Relaxed structures: Ga3AlN3P

A uniaxial stress strained Ga3AlN3P along [001]. Positive strain is tensile. Indices refer to the conventional cell of the ordered crystal (Cm). The atoms and the rest of the lattice relaxed, so that the only stress is the imposed one.

Ga3AlN3P (Cm), -1% uniaxial strain along [001], relaxed in PBEsol (VASP):
{"group": "Cm", "cell": {"a": 12.3, "b": 3.342, "c": 5.69, "beta": 116.57}, "sites": [["Al", "2a", 0.0244, 0.5, 0.852], ["Ga", "2a", 0.2294, 0.5, 0.3735], ["Ga", "2a", 0.2509, 0, 0.9412], ["Ga", "2a", 0.4956, 0.5, 0.3353], ["N", "2a", 0.0512, 0.5, 0.2152], ["N", "2a", 0.07, 0, 0.7474], ["N", "2a", 0.31, 0.5, 0.1449], ["P", "2a", 0.3185, 0, 0.6404]]}

Ga3AlN3P (Cm), -2% uniaxial strain along [001], relaxed in PBEsol (VASP):
{"group": "Cm", "cell": {"a": 12.276, "b": 3.354, "c": 5.633, "beta": 116.19}, "sites": [["Al", "2a", 0.4752, 0, 0.1477], ["Ga", "2a", 0.0051, 0, 0.6645], ["Ga", "2a", 0.2489, 0.5, 0.0588], ["Ga", "2a", 0.2713, 0, 0.6257], ["N", "2a", 0.1902, 0, 0.8566], ["N", "2a", 0.4297, 0.5, 0.2516], ["N", "2a", 0.449, 0, 0.7832], ["P", "2a", 0.1807, 0.5, 0.3618]]}

Ga3AlN3P (Cm), -3% uniaxial strain along [001], relaxed in PBEsol (VASP):
{"group": "Cm", "cell": {"a": 12.249, "b": 3.365, "c": 5.575, "beta": 115.8}, "sites": [["Al", "2a", 0.0253, 0.5, 0.8525], ["Ga", "2a", 0.228, 0.5, 0.3751], ["Ga", "2a", 0.2513, 0, 0.9412], ["Ga", "2a", 0.4942, 0.5, 0.3356], ["N", "2a", 0.0509, 0.5, 0.2185], ["N", "2a", 0.0707, 0, 0.7495], ["N", "2a", 0.3096, 0.5, 0.1417], ["P", "2a", 0.3201, 0, 0.6359]]}

Ga3AlN3P (Cm), -3% uniaxial strain along [001], other dimensions held, relaxed in PBEsol (VASP):
{"group": "Cm", "cell": {"a": 12.248, "b": 3.331, "c": 5.575, "beta": 116.23}, "sites": [["Al", "2a", 0.0252, 0.5, 0.8519], ["Ga", "2a", 0.2278, 0.5, 0.3741], ["Ga", "2a", 0.2512, 0, 0.9411], ["Ga", "2a", 0.4943, 0.5, 0.3354], ["N", "2a", 0.0507, 0.5, 0.2174], ["N", "2a", 0.0707, 0, 0.7481], ["N", "2a", 0.3099, 0.5, 0.1436], ["P", "2a", 0.3202, 0, 0.6383]]}
